Crystal record: NbWRuNi5 (Pmm2)

This crystal was modelled from NbWRuCo5 (Pmm2; itself made from NbCo3 by substitution) by replacing Co by Ni.

Structure relaxed by r2SCAN in the program VASP. Relaxed separately: PBEsol (VASP) and the machine-learned potential MACE-MPA-0.

Computing times, on virtual CPUs of a shared AMD EPYC server
Method | k-points | One run
r2SCAN (VASP) | 11×11×6 | 4.5 min on 8 CPUs
PBEsol (VASP) | 11×11×6 | 2.3 min on 4 CPUs
MACE-MPA-0 | n/a | under 1 s on 1 CPU
One run is the wall time to compute the 8-atom cell from scratch, at fixed geometry with those k-points, plus any analysis of its bands, orbitals and charges, which differs between methods.

The properties listed below are for a state with no moment on Ni. The density of states is a broadened average over interpolated bands, and can be 20% or more from the value at the Fermi level itself.

Orthorhombic, Pmm2 (No. 25), with a = 3.634 Å, b = 3.752 Å, c = 7.239 Å
Ni 1b (0, 1/2, 0.756), 1c (1/2, 0, 0.754), 1d (1/2, 1/2, 0.993), 1b (0, 1/2, 0.245), 1d (1/2, 1/2, 0.506)
Nb 1a (0, 0, 0.502)
Ru 1c (1/2, 0, 0.245)
W 1a (0, 0, 0.000)

Property | Method and value
Formation energy (eV/atom) | r2SCAN gives −0.080, PBEsol gives −0.129, MACE-MPA-0 gives −0.106
Volume per atom (Å³) | r2SCAN gives 12.34, PBEsol gives 12.18, MACE-MPA-0 gives 12.68
Bulk modulus (GPa) | MACE-MPA-0 gives 227
Density of states at E_F (states/eV per atom) | r2SCAN gives 1.20, PBEsol gives 1.24

It has no band gap in r2SCAN, and the states at the Fermi level are mainly Ni d and W d.

At 0 K, MACE-MPA-0 finds no imaginary vibration in a supercell of 32 atoms.